Relaxed structures: Pb3SSe2

In Pb3SSe2, every Pb atom was replaced by Cd or Sn. Each began in the structure of Pb3SSe2, and the atoms and the lattice relaxed within its symmetry.

Sn3SSe2 (Immm), held on the lattice of Pb3SSe2, relaxed in PBE:
{"group": "Immm", "cell": {"a": 4.344, "b": 6.156, "c": 13.044}, "sites": [["S", "2b", 0, 0.5, 0.5], ["Se", "4j", 0, 0.5, 0.1681], ["Sn", "2c", 0, 0, 0.5], ["Sn", "4i", 0, 0, 0.1602]]}
